Relaxed structures: Li4VH4

In Li4VH4, every V atom was replaced by Ti, Mo or Sn. Each began in the structure of Li4VH4, and the atoms and the lattice relaxed within its symmetry.

Li4VH4 (I4/m), spin-polarized, not the ground state, relaxed in PBEsol (VASP) (doubtful):
{"group": "I4/m", "cell": {"a": 6.439, "c": 3.993}, "sites": [["H", "8h", 0.0763, 0.721, 0], ["Li", "8h", 0.1081, 0.7068, 0.5], ["V", "2a", 0, 0, 0]]}

Li4SnH4 (I4/m), held on the lattice of Li4VH4, relaxed in PBEsol (VASP) (doubtful):
{"group": "I4/m", "cell": {"a": 6.438, "c": 3.994}, "sites": [["H", "8h", 0.1214, 0.6689, 0], ["Li", "8h", 0.1065, 0.6966, 0.5], ["Sn", "2a", 0, 0, 0]]}
